Hexagonal SbTaP2I2 from first principles

SbTaP2I2 was built from SbVAs2Br2 (P-6m2; itself made from WSe2 by substitution) by replacing Br by I, then replacing V by Ta, then replacing As by P.

Structure relaxed by PBE+D3(BJ) in the program GPAW.

Computing times, on virtual CPUs of a shared server
Method | k-points | One run
PBE+D3(BJ) (GPAW) | 11×11×3 | 1.7 min on 2 CPUs
r2SCAN+rVV10 (VASP) | 11×11×3 | not given
One run is the wall time to compute the 6-atom cell from scratch, at fixed geometry with those k-points, plus any analysis of its bands, orbitals and charges, which differs between methods.

A machine-learned potential finds that this structure, once disturbed, distorts and gains at least 69 meV per atom. The density of states is a broadened average over interpolated bands, and can be 20% or more from the value at the Fermi level itself. The formation energy's elemental references include the I2 molecule and orthorhombic P.

Hexagonal, P-6m2 (No. 187), with a = 3.823 Å, c = 12.587 Å
Ta 1f (2/3, 1/3, 1/2)
P 2h (1/3, 2/3, 0.4079)
I 2i (2/3, 1/3, 0.1813)
Sb 1c (1/3, 2/3, 0)

Property | PBE+D3(BJ)
Formation energy (eV/atom) | −0.196
Volume per atom (Å³) | 26.55
Density of states at E_F (states/eV per atom) | 0.46

It has no band gap in PBE+D3(BJ), and the states at the Fermi level are mainly Ta d and I p.